Relaxed structures: CuInSe2

Superlattices of CuInSe2 and CuInS2 were built with (001) interfaces. Each has n planes of Se and then n of S, and n was varied. Each stands free: its atoms and lattice relaxed, so the two kinds of layer share one in-plane lattice. The two pure crystals are given unstrained, in the same structure.

CuInSe2 (I-42d), relaxed in N12 (VASP):
{"group": "I-42d", "cell": {"a": 5.785, "c": 11.628}, "sites": [["Cu", "4a", 0, 0, 0], ["In", "4b", 0, 0, 0.5], ["Se", "8d", 0.2217, 0.75, 0.125]]}

CuInSe2 (I-42d), relaxed in AM05 (SIESTA):
{"group": "I-42d", "cell": {"a": 5.819, "c": 11.789}, "sites": [["Cu", "4a", 0, 0, 0], ["In", "4b", 0, 0, 0.5], ["Se", "8d", 0.2185, 0.75, 0.125]]}

CuInSeS (I212121), 1 + 1 superlattice, relaxed in r2SCAN (VASP):
{"group": "I2_12_12_1", "cell": {"a": 5.653, "b": 5.662, "c": 11.413}, "sites": [["Cu", "4c", 0, 0.25, 0.3601], ["In", "4c", 0, 0.25, 0.8726], ["S", "4a", 0.2277, 0, 0.25], ["Se", "4b", 0.25, 0.464, 0.5]]}

CuInSeS (I212121), 1 + 1 superlattice, relaxed in PBEsol (GPAW):
{"group": "I2_12_12_1", "cell": {"a": 5.617, "b": 5.627, "c": 11.342}, "sites": [["Cu", "4c", 0, 0.25, 0.3608], ["In", "4c", 0, 0.25, 0.8725], ["S", "4a", 0.2247, 0, 0.25], ["Se", "4b", 0.25, 0.4607, 0.5]]}

CuInSeS (I212121), 1 + 1 superlattice, relaxed in N12 (VASP):
{"group": "I2_12_12_1", "cell": {"a": 5.625, "b": 5.627, "c": 11.36}, "sites": [["Cu", "4c", 0, 0.25, 0.6096], ["In", "4c", 0, 0.25, 0.123], ["S", "4b", 0.25, 0.4811, 0.5], ["Se", "4a", 0.2142, 0, 0.75]]}

CuInSeS (I212121), 1 + 1 superlattice, relaxed in AM05 (SIESTA):
{"group": "I2_12_12_1", "cell": {"a": 5.657, "b": 5.67, "c": 11.484}, "sites": [["Cu", "4c", 0, 0.25, 0.3914], ["In", "4c", 0, 0.25, 0.8775], ["S", "4b", 0.25, 0.0251, 0.5], ["Se", "4a", 0.2106, 0.5, 0.25]]}

CuInSeS (P-4), 2 + 2 superlattice, relaxed in PBEsol (GPAW):
{"group": "P-4", "cell": {"a": 5.623, "c": 11.34}, "sites": [["Cu", "1a", 0, 0, 0], ["Cu", "1d", 0.5, 0.5, 0.5], ["Cu", "2g", 0, 0.5, 0.2731], ["In", "1b", 0, 0, 0.5], ["In", "1c", 0.5, 0.5, 0], ["In", "2g", 0, 0.5, 0.7417], ["S", "4h", 0.2537, 0.7237, 0.3822], ["Se", "4h", 0.2118, 0.2545, 0.1321]]}

CuInSeS (P-4), 2 + 2 superlattice, relaxed in N12 (VASP):
{"group": "P-4", "cell": {"a": 5.63, "c": 11.346}, "sites": [["Cu", "1a", 0, 0, 0], ["Cu", "1d", 0.5, 0.5, 0.5], ["Cu", "2g", 0, 0.5, 0.2745], ["In", "1b", 0, 0, 0.5], ["In", "1c", 0.5, 0.5, 0], ["In", "2g", 0, 0.5, 0.742], ["S", "4h", 0.2534, 0.7301, 0.3823], ["Se", "4h", 0.2158, 0.2545, 0.1323]]}

CuInSeS (P-4), 2 + 2 superlattice, relaxed in AM05 (SIESTA):
{"group": "P-4", "cell": {"a": 5.665, "c": 11.477}, "sites": [["Cu", "1a", 0, 0, 0], ["Cu", "1d", 0.5, 0.5, 0.5], ["Cu", "2g", 0, 0.5, 0.2761], ["In", "1b", 0, 0, 0.5], ["In", "1c", 0.5, 0.5, 0], ["In", "2g", 0, 0.5, 0.7412], ["S", "4h", 0.2541, 0.7235, 0.3827], ["Se", "4h", 0.2124, 0.2549, 0.1326]]}

CuInS2 (I-42d), relaxed in N12 (VASP):
{"group": "I-42d", "cell": {"a": 5.486, "c": 11.05}, "sites": [["Cu", "4a", 0, 0, 0], ["In", "4b", 0, 0, 0.5], ["S", "8d", 0.2247, 0.75, 0.125]]}

CuInS2 (I-42d), relaxed in AM05 (SIESTA):
{"group": "I-42d", "cell": {"a": 5.518, "c": 11.167}, "sites": [["Cu", "4a", 0, 0, 0], ["In", "4b", 0, 0, 0.5], ["S", "8d", 0.2179, 0.75, 0.125]]}
